Nb2Fe3Mo (R-3m)

Nb2Fe3Mo was modelled from NbCr2 (Fd-3m) by replacing 25% of the Cr by Mo in an ordered pattern, then replacing Cr by Fe.

Method
We optimised the atoms and lattice with plane-wave r2SCAN in our DFT code, keeping the symmetry. For comparison we relaxed it with the hybrid HSE06 (our DFT code) and PBEsol (our DFT code).

Computing times, on virtual CPUs of a shared AMD EPYC server
Method | k-points | One run
r2SCAN (our DFT code) | 9×9×9 | 33 s on 1 CPU
PBEsol (our DFT code) | 9×9×9 | 24 s on 1 CPU
OFR2 (VASP) | 9×9×9 | not given
r2SCAN+rVV10 (our DFT code) | 9×9×9 | 19 s on 1 CPU
HSE06 (our DFT code) | 7×7×7 | 37 s on 4 CPUs
HISS (our DFT code) | 7×7×7 | 50 s on 4 CPUs
RPA@r2SCAN (VASP) | n/a | not given
One run is the wall time to compute the 6-atom cell from scratch, at fixed geometry with those k-points, plus any analysis of its bands, orbitals and charges, which differs between methods. The RPA's time for a cell covers about twenty starts of its program, on the primitive cell and several k-meshes, which count as one run.

The properties listed below are for a state with no moment on Fe. HSE06 tends to make a metal's bands too wide and its moments too large, so a GGA is often nearer to measurement. The density of states is a broadened average over interpolated bands, and can be 20% or more from the value at the Fermi level itself.

Structure
The crystal is trigonal, R-3m (No. 166, hexagonal axes), with a = 4.956 Å, c = 11.525 Å. Its sites are Mo 3a (0, 0, 0); Fe 9d (0, 1/2, 1/2); Nb 6c (0, 0, 0.3749).

Properties
Property | r2SCAN | HSE06 | PBEsol
Formation energy (eV/atom) | 0.217 | 0.734 | −0.107
Volume per atom (Å³) | 13.62 | 13.40 | 13.40
Bulk modulus (GPa) | n/a | n/a | 258
Density of states at E_F (states/eV per atom) | 1.25 | 0.78 | 1.29
Shear modulus (GPa) | n/a | n/a | 104
Debye temperature from elasticity (K) | n/a | n/a | 470

It has no band gap in r2SCAN, and the states at the Fermi level are mainly Fe d and Nb d. It has none in HSE06 or HISS either. The machine-learned potential SevenNet-0 disagrees on the shear modulus, giving 58 GPa.

Stability
At 0 K, PBEsol finds no imaginary vibration at the zone centre. In r2SCAN it is unstable against its elements. The RPA's numerical error is about 5 meV per atom in a crystal with a clear gap and 15 in one without, or at times three times that, so it doesn't resolve smaller differences. Its formation energies count from magnetic elements whose own energies can be 0.1 to 0.2 eV per atom off. In RPA@r2SCAN (VASP), at the r2SCAN geometry, this crystal's formation energy from the elements is −0.017 eV/atom.